Relaxed structures: CrTe

A uniaxial stress strained CrTe along [11-20]. Positive strain is tensile. The atoms and the rest of the lattice relaxed, so that the only stress is the imposed one.

CrTe (P63/mmc), -1% uniaxial strain along [11-20], spin-polarized, relaxed in r2SCAN:
{"group": "Cmcm", "cell": {"a": 4.086, "b": 7.191, "c": 6.453}, "sites": [["Cr", "4a", 0, 0, 0], ["Te", "4c", 0, 0.333, 0.75]]}

CrTe (P63/mmc), -1% uniaxial strain along [11-20], spin-polarized, relaxed in PBEsol:
{"group": "Cmcm", "cell": {"a": 3.997, "b": 7.016, "c": 5.95}, "sites": [["Cr", "4a", 0, 0, 0], ["Te", "4c", 0, 0.3323, 0.75]]}

CrTe (P63/mmc), +1% uniaxial strain along [11-20], spin-polarized, relaxed in r2SCAN:
{"group": "Cmcm", "cell": {"a": 4.168, "b": 7.108, "c": 6.426}, "sites": [["Cr", "4a", 0, 0, 0], ["Te", "4c", 0, 0.3337, 0.25]]}

CrTe (P63/mmc), +1% uniaxial strain along [11-20], spin-polarized, relaxed in PBEsol:
{"group": "Cmcm", "cell": {"a": 4.077, "b": 6.969, "c": 5.91}, "sites": [["Cr", "4a", 0, 0, 0], ["Te", "4c", 0, 0.3343, 0.25]]}

CrTe (P63/mmc), +2% uniaxial strain along [11-20], spin-polarized, relaxed in r2SCAN:
{"group": "Cmcm", "cell": {"a": 4.21, "b": 7.07, "c": 6.414}, "sites": [["Cr", "4a", 0, 0, 0], ["Te", "4c", 0, 0.3342, 0.25]]}

CrTe (P63/mmc), +2% uniaxial strain along [11-20], spin-polarized, relaxed in PBEsol:
{"group": "Cmcm", "cell": {"a": 4.118, "b": 6.945, "c": 5.892}, "sites": [["Cr", "4a", 0, 0, 0], ["Te", "4c", 0, 0.3353, 0.25]]}

CrTe (P63/mmc), +2% uniaxial strain along [11-20], other dimensions held, spin-polarized, relaxed in r2SCAN:
{"group": "Cmcm", "cell": {"a": 4.21, "b": 7.148, "c": 6.439}, "sites": [["Cr", "4a", 0, 0, 0], ["Te", "4c", 0, 0.3336, 0.25]]}

CrTe (P63/mmc), +2% uniaxial strain along [11-20], other dimensions held, spin-polarized, relaxed in PBEsol:
{"group": "Cmcm", "cell": {"a": 4.118, "b": 6.992, "c": 5.929}, "sites": [["Cr", "4a", 0, 0, 0], ["Te", "4c", 0, 0.3348, 0.25]]}
